Relaxed structures: Mn2FeAl3

In Mn2FeAl3, one Al atom in 12 (13-fold site) was replaced by Ga, Tl or Pb. All runs used one cell of 24 atoms, in which the atoms and the lattice relaxed.

Mn2FeAl3 (P4/mmm), spin-polarized, relaxed in r2SCAN:
{"group": "P4/mmm", "cell": {"a": 2.827, "c": 9.744}, "sites": [["Al", "1d", 0.5, 0.5, 0.5], ["Al", "2h", 0.5, 0.5, 0.1404], ["Fe", "1a", 0, 0, 0], ["Mn", "2g", 0, 0, 0.3211]]}

Ga substituting for Al (13-fold site) in Mn2FeAl3 (P4/mmm), 1 in 12, spin-polarized, relaxed in r2SCAN:
{"group": "I4mm", "cell": {"a": 5.652, "c": 19.522}, "sites": [["Al", "2a", 0, 0, 0.179], ["Al", "2a", 0, 0, 0.5007], ["Al", "2a", 0, 0, 0.6798], ["Al", "2a", 0, 0, 0.8197], ["Al", "2a", 0, 0, 0.9999], ["Al", "4b", 0, 0.5, 0.0002], ["Al", "4b", 0, 0.5, 0.1797], ["Al", "4b", 0, 0.5, 0.3199], ["Fe", "8c", 0.2491, 0.2491, 0.2499], ["Ga", "2a", 0, 0, 0.3217], ["Mn", "8c", 0.2497, 0.2497, 0.4105], ["Mn", "8c", 0.2498, 0.2498, 0.5895]]}

Ga substituting for Al (13-fold site) in Mn2FeAl3 (P4/mmm), 1 in 12, spin-polarized, relaxed in PBEsol:
{"group": "I4mm", "cell": {"a": 5.667, "c": 18.161}, "sites": [["Al", "2a", 0, 0, 0.1735], ["Al", "2a", 0, 0, 0.5007], ["Al", "2a", 0, 0, 0.6745], ["Al", "2a", 0, 0, 0.8253], ["Al", "2a", 0, 0, 0.9997], ["Al", "4b", 0, 0.5, 0.1743], ["Al", "4b", 0, 0.5, 0.3256], ["Al", "4b", 0, 0.5, 0.4998], ["Fe", "8c", 0.2489, 0.2489, 0.2503], ["Ga", "2a", 0, 0, 0.327], ["Mn", "8c", 0.2495, 0.2495, 0.4136], ["Mn", "8c", 0.2499, 0.2499, 0.0861]]}

Tl substituting for Al (13-fold site) in Mn2FeAl3 (P4/mmm), 1 in 12, spin-polarized, relaxed in r2SCAN:
{"group": "I4mm", "cell": {"a": 5.766, "c": 19.548}, "sites": [["Al", "2a", 0, 0, 0.0056], ["Al", "2a", 0, 0, 0.1766], ["Al", "2a", 0, 0, 0.5014], ["Al", "2a", 0, 0, 0.6781], ["Al", "2a", 0, 0, 0.8166], ["Al", "4b", 0, 0.5, 0.0026], ["Al", "4b", 0, 0.5, 0.178], ["Al", "4b", 0, 0.5, 0.3167], ["Fe", "8c", 0.2486, 0.2486, 0.7453], ["Mn", "8c", 0.2382, 0.2382, 0.9146], ["Mn", "8c", 0.2476, 0.2476, 0.5899], ["Tl", "2a", 0, 0, 0.3282]]}

Tl substituting for Al (13-fold site) in Mn2FeAl3 (P4/mmm), 1 in 12, spin-polarized, relaxed in PBEsol:
{"group": "I4mm", "cell": {"a": 5.74, "c": 18.218}, "sites": [["Al", "2a", 0, 0, 0.0084], ["Al", "2a", 0, 0, 0.1697], ["Al", "2a", 0, 0, 0.4979], ["Al", "2a", 0, 0, 0.6735], ["Al", "2a", 0, 0, 0.8215], ["Al", "4b", 0, 0.5, 0.0012], ["Al", "4b", 0, 0.5, 0.1726], ["Al", "4b", 0, 0.5, 0.3246], ["Fe", "8c", 0.2491, 0.2491, 0.7464], ["Mn", "8c", 0.2323, 0.2323, 0.9172], ["Mn", "8c", 0.243, 0.243, 0.586], ["Tl", "2a", 0, 0, 0.3336]]}

Pb substituting for Al (13-fold site) in Mn2FeAl3 (P4/mmm), 1 in 12, spin-polarized, relaxed in r2SCAN:
{"group": "I4mm", "cell": {"a": 5.753, "c": 19.64}, "sites": [["Al", "2a", 0, 0, 0.0055], ["Al", "2a", 0, 0, 0.1755], ["Al", "2a", 0, 0, 0.5019], ["Al", "2a", 0, 0, 0.6782], ["Al", "2a", 0, 0, 0.8169], ["Al", "4b", 0, 0.5, 0.0026], ["Al", "4b", 0, 0.5, 0.1779], ["Al", "4b", 0, 0.5, 0.3169], ["Fe", "8c", 0.2487, 0.2487, 0.7456], ["Mn", "8c", 0.2386, 0.2386, 0.9144], ["Mn", "8c", 0.2473, 0.2473, 0.59], ["Pb", "2a", 0, 0, 0.3269]]}

Pb substituting for Al (13-fold site) in Mn2FeAl3 (P4/mmm), 1 in 12, spin-polarized, relaxed in PBEsol:
{"group": "I4mm", "cell": {"a": 5.733, "c": 18.298}, "sites": [["Al", "2a", 0, 0, 0.0075], ["Al", "2a", 0, 0, 0.1692], ["Al", "2a", 0, 0, 0.4994], ["Al", "2a", 0, 0, 0.6735], ["Al", "2a", 0, 0, 0.8221], ["Al", "4b", 0, 0.5, 0.0013], ["Al", "4b", 0, 0.5, 0.1728], ["Al", "4b", 0, 0.5, 0.3245], ["Fe", "8c", 0.2487, 0.2487, 0.7466], ["Mn", "8c", 0.2343, 0.2343, 0.917], ["Mn", "8c", 0.2443, 0.2443, 0.5861], ["Pb", "2a", 0, 0, 0.3322]]}
